Relaxed structures: La2FeCoSi2

In La2FeCoSi2, one Co atom in 4 was replaced by Pt or Au. All runs used one cell of 24 atoms, in which the atoms and the lattice relaxed.

Pt substituting for Co in La2FeCoSi2 (P-4m2), 1 in 4, relaxed in PBEsol (VASP):
{"group": "I-4m2", "cell": {"a": 7.997, "c": 14.473}, "sites": [["Co", "2b", 0, 0, 0.5], ["Co", "4f", 0, 0.5, 0.0004], ["Fe", "8g", 0.2488, 0.2488, 0], ["La", "8i", 0, 0.2444, 0.3415], ["La", "8i", 0, 0.2555, 0.842], ["Pt", "2a", 0, 0, 0], ["Si", "8i", 0, 0.2505, 0.5779], ["Si", "8i", 0, 0.261, 0.0858]]}

Au substituting for Co in La2FeCoSi2 (P-4m2), 1 in 4, relaxed in PBEsol (VASP):
{"group": "I-4m2", "cell": {"a": 7.989, "c": 14.569}, "sites": [["Au", "2a", 0, 0, 0], ["Co", "2b", 0, 0, 0.5], ["Co", "4f", 0, 0.5, 0.001], ["Fe", "8g", 0.2472, 0.2472, 0], ["La", "8i", 0, 0.241, 0.3405], ["La", "8i", 0, 0.2579, 0.842], ["Si", "8i", 0, 0.2506, 0.5766], ["Si", "8i", 0, 0.2663, 0.0893]]}
